Relaxed structures: ZrAl2

In ZrAl2, every Zr atom was replaced by Ti, V, Mn or Ta. Each began in the structure of ZrAl2, and the atoms and the lattice relaxed within its symmetry.

ZrAl2 (P6/mmm), relaxed in rSCAN (VASP):
{"group": "P6/mmm", "cell": {"a": 4.394, "c": 3.212}, "sites": [["Al", "2d", "1/3", "2/3", 0.5], ["Zr", "1a", 0, 0, 0]]}

TiAl2 (P6/mmm), unstable to distortion according to a learned potential, relaxed in r2SCAN (our DFT code):
{"group": "P6/mmm", "cell": {"a": 4.35, "c": 2.91}, "sites": [["Al", "2d", "1/3", "2/3", 0.5], ["Ti", "1a", 0, 0, 0]]}

TiAl2 (P6/mmm), unstable to distortion according to a learned potential, relaxed in LDA (Quantum ESPRESSO):
{"group": "P6/mmm", "cell": {"a": 4.302, "c": 2.868}, "sites": [["Al", "2d", "1/3", "2/3", 0.5], ["Ti", "1a", 0, 0, 0]]}

TiAl2 (P6/mmm), unstable to distortion according to a learned potential, relaxed in rSCAN (VASP):
{"group": "P6/mmm", "cell": {"a": 4.341, "c": 2.922}, "sites": [["Al", "2d", "1/3", "2/3", 0.5], ["Ti", "1a", 0, 0, 0]]}

TiAl2 (P6/mmm), unstable to distortion according to a learned potential, relaxed in HSE06 (our DFT code):
{"group": "P6/mmm", "cell": {"a": 4.333, "c": 2.92}, "sites": [["Al", "2d", "1/3", "2/3", 0.5], ["Ti", "1a", 0, 0, 0]]}

VAl2 (P6/mmm), relaxed in r2SCAN (our DFT code):
{"group": "P6/mmm", "cell": {"a": 4.348, "c": 2.653}, "sites": [["Al", "2d", "1/3", "2/3", 0.5], ["V", "1a", 0, 0, 0]]}

VAl2 (P6/mmm), relaxed in LDA (Quantum ESPRESSO):
{"group": "P6/mmm", "cell": {"a": 4.292, "c": 2.632}, "sites": [["Al", "2d", "1/3", "2/3", 0.5], ["V", "1a", 0, 0, 0]]}

VAl2 (P6/mmm), relaxed in rSCAN (VASP):
{"group": "P6/mmm", "cell": {"a": 4.343, "c": 2.656}, "sites": [["Al", "2d", "1/3", "2/3", 0.5], ["V", "1a", 0, 0, 0]]}

VAl2 (P6/mmm), relaxed in TM (VASP):
{"group": "P6/mmm", "cell": {"a": 4.338, "c": 2.647}, "sites": [["Al", "2d", "1/3", "2/3", 0.5], ["V", "1a", 0, 0, 0]]}

VAl2 (P6/mmm), relaxed in HSE06 (our DFT code):
{"group": "P6/mmm", "cell": {"a": 4.354, "c": 2.63}, "sites": [["Al", "2d", "1/3", "2/3", 0.5], ["V", "1a", 0, 0, 0]]}

MnAl2 (P6/mmm), spin-polarized, not the ground state, unstable to distortion according to a learned potential, relaxed in r2SCAN (our DFT code):
{"group": "P6/mmm", "cell": {"a": 4.374, "c": 2.727}, "sites": [["Al", "2d", "1/3", "2/3", 0.5], ["Mn", "1a", 0, 0, 0]]}

MnAl2 (P6/mmm), spin-polarized, not the ground state, unstable to distortion according to a learned potential, relaxed in PBEsol (our DFT code):
{"group": "P6/mmm", "cell": {"a": 4.219, "c": 2.601}, "sites": [["Al", "2d", "1/3", "2/3", 0.5], ["Mn", "1a", 0, 0, 0]]}

MnAl2 (P6/mmm), spin-polarized, not the ground state, unstable to distortion according to a learned potential, relaxed in LDA (Quantum ESPRESSO) (doubtful):
{"group": "P6/mmm", "cell": {"a": 4.158, "c": 2.528}, "sites": [["Al", "2d", "1/3", "2/3", 0.5], ["Mn", "1a", 0, 0, 0]]}

MnAl2 (P6/mmm), spin-polarized, not the ground state, unstable to distortion according to a learned potential, relaxed in rSCAN (VASP):
{"group": "P6/mmm", "cell": {"a": 4.37, "c": 2.738}, "sites": [["Al", "2d", "1/3", "2/3", 0.5], ["Mn", "1a", 0, 0, 0]]}

MnAl2 (P6/mmm), spin-polarized, not the ground state, unstable to distortion according to a learned potential, relaxed in TM (VASP):
{"group": "P6/mmm", "cell": {"a": 4.228, "c": 2.6}, "sites": [["Al", "2d", "1/3", "2/3", 0.5], ["Mn", "1a", 0, 0, 0]]}

MnAl2 (P6/mmm), spin-polarized, not the ground state, unstable to distortion according to a learned potential, relaxed in HSE06 (our DFT code):
{"group": "P6/mmm", "cell": {"a": 4.496, "c": 2.825}, "sites": [["Al", "2d", "1/3", "2/3", 0.5], ["Mn", "1a", 0, 0, 0]]}

TaAl2 (P6/mmm), relaxed in r2SCAN (our DFT code):
{"group": "P6/mmm", "cell": {"a": 4.478, "c": 2.771}, "sites": [["Al", "2d", "1/3", "2/3", 0.5], ["Ta", "1a", 0, 0, 0]]}

TaAl2 (P6/mmm), relaxed in rSCAN (VASP):
{"group": "P6/mmm", "cell": {"a": 4.479, "c": 2.769}, "sites": [["Al", "2d", "1/3", "2/3", 0.5], ["Ta", "1a", 0, 0, 0]]}

TaAl2 (P6/mmm), relaxed in TM (VASP):
{"group": "P6/mmm", "cell": {"a": 4.461, "c": 2.767}, "sites": [["Al", "2d", "1/3", "2/3", 0.5], ["Ta", "1a", 0, 0, 0]]}

TaAl2 (P6/mmm), relaxed in HSE06 (our DFT code):
{"group": "P6/mmm", "cell": {"a": 4.485, "c": 2.769}, "sites": [["Al", "2d", "1/3", "2/3", 0.5], ["Ta", "1a", 0, 0, 0]]}

TaAl2 (P6/mmm), held on the lattice of ZrAl2, relaxed in r2SCAN (our DFT code):
{"group": "P6/mmm", "cell": {"a": 4.402, "c": 3.206}, "sites": [["Al", "2d", "1/3", "2/3", 0.5], ["Ta", "1a", 0, 0, 0]]}

TaAl2 (P6/mmm), held on the lattice of ZrAl2, relaxed in PBEsol (our DFT code):
{"group": "P6/mmm", "cell": {"a": 4.391, "c": 3.176}, "sites": [["Al", "2d", "1/3", "2/3", 0.5], ["Ta", "1a", 0, 0, 0]]}

TaAl2 (P6/mmm), held on the lattice of ZrAl2, relaxed in LDA (Quantum ESPRESSO):
{"group": "P6/mmm", "cell": {"a": 4.347, "c": 3.161}, "sites": [["Al", "2d", "1/3", "2/3", 0.5], ["Ta", "1a", 0, 0, 0]]}

TaAl2 (P6/mmm), held on the lattice of ZrAl2, relaxed in rSCAN (VASP):
{"group": "P6/mmm", "cell": {"a": 4.394, "c": 3.212}, "sites": [["Al", "2d", "1/3", "2/3", 0.5], ["Ta", "1a", 0, 0, 0]]}

TaAl2 (P6/mmm), held on the lattice of ZrAl2, relaxed in TM (VASP):
{"group": "P6/mmm", "cell": {"a": 4.39, "c": 3.183}, "sites": [["Al", "2d", "1/3", "2/3", 0.5], ["Ta", "1a", 0, 0, 0]]}

TaAl2 (P6/mmm), held on the lattice of ZrAl2, relaxed in HSE06 (our DFT code):
{"group": "P6/mmm", "cell": {"a": 4.404, "c": 3.19}, "sites": [["Al", "2d", "1/3", "2/3", 0.5], ["Ta", "1a", 0, 0, 0]]}
